Crystal record: YSc4In2N7 (C2/m)

The starting structure is that of ScN (Fm-3m), with 2/7 of the Sc replaced by In and 1/7 of the Sc replaced by Y in one ordered arrangement.

Method
We optimised the atoms and lattice with plane-wave HSE06, keeping the symmetry. For comparison we relaxed it with r2SCAN, r2SCAN+SOC and the machine-learned potential PET-OMat-S.

Computing times, on virtual CPUs of a shared AMD EPYC server
Method | k-points | One run
HSE06 | 9×9×3 | 62 s on 6 CPUs
r2SCAN | 9×9×3 | 1.7 min on 1 CPU
r2SCAN+SOC | 9×9×3 | 84 s on 4 CPUs
DD-r2SCANH | 5×5×2 | 58 s on 2 CPUs
PET-OMat-S | n/a | under 1 s on 1 CPU
One run is the wall time to compute the 14-atom cell from scratch, at fixed geometry with those k-points, plus any analysis of its bands, orbitals and charges, which differs between methods. One run of DD-r2SCANH leaves out the run for its permittivity.

Properties
Property | Method and value
Formation energy (eV/atom) | HSE06 gives −1.354, r2SCAN gives −1.486, r2SCAN+SOC gives −1.486, PET-OMat-S gives −1.283
Bulk modulus (GPa) | PET-OMat-S gives 172
Shear modulus (GPa) | PET-OMat-S gives 107

Stability
At 0 K, PBEsol in a DFT program finds no imaginary vibration at the zone centre.

Structure
The crystal is monoclinic, C2/m (No. 12), with a = 10.657 Å, b = 3.256 Å, c = 9.819 Å, β = 95.9°. Its sites are N 4i (0.6456, 0, 0.080), 4i (0.0657, 0, 0.773), 4i (0.2126, 0, 0.366), 2d (0, 1/2, 1/2); Sc 4i (0.5711, 0, 0.294), 4i (0.1437, 0, 0.570); Y 2a (0, 0, 0); In 4i (0.2850, 0, 0.151). Y has 6 N at 2.33 to 2.40 Å; Sc has 6 N at 2.20 to 2.32 Å; In has 6 N at 2.26 to 2.46 Å.